Relaxed structures: Fe2Co3Ni3

The amount of Al in Fe2Co3Ni3 was varied, by putting it in place of one Co atom (next to 4 Co, 4 Fe and 4 Ni) in cells of 32 and 16 atoms. In each cell the atoms and the lattice relaxed.

Al substituting for Co (next to 4 Co, 4 Fe and 4 Ni) in Fe2Co3Ni3 (P-4m2), 8.33% Al, spin-polarized, relaxed in PBEsol (VASP):
{"group": "I-4m2", "cell": {"a": 7.045, "c": 13.71}, "sites": [["Al", "2c", 0, 0.5, 0.25], ["Co", "2d", 0, 0.5, 0.75], ["Co", "4e", 0, 0, 0.2507], ["Co", "8i", 0, 0.2449, 0.3757], ["Co", "8i", 0, 0.2498, 0.8748], ["Fe", "8g", 0.2495, 0.2495, 0], ["Fe", "8h", 0.244, 0.256, 0.75], ["Ni", "2a", 0, 0, 0], ["Ni", "2b", 0, 0, 0.5], ["Ni", "4f", 0, 0.5, 0.0017], ["Ni", "8i", 0, 0.249, 0.1244], ["Ni", "8i", 0, 0.2518, 0.6233]]}

Al substituting for Co (next to 4 Co, 4 Fe and 4 Ni) in Fe2Co3Ni3 (P-4m2), 16.7% Al, spin-polarized, relaxed in PBEsol (VASP):
{"group": "I-42m", "cell": {"a": 5.028, "c": 13.573}, "sites": [["Al", "2a", 0, 0, 0], ["Co", "2b", 0, 0, 0.5], ["Co", "8i", 0.2455, 0.2455, 0.6258], ["Fe", "4c", 0, 0.5, 0], ["Fe", "4d", 0, 0.5, 0.25], ["Ni", "4e", 0, 0, 0.2485], ["Ni", "8i", 0.2496, 0.2496, 0.3737]]}
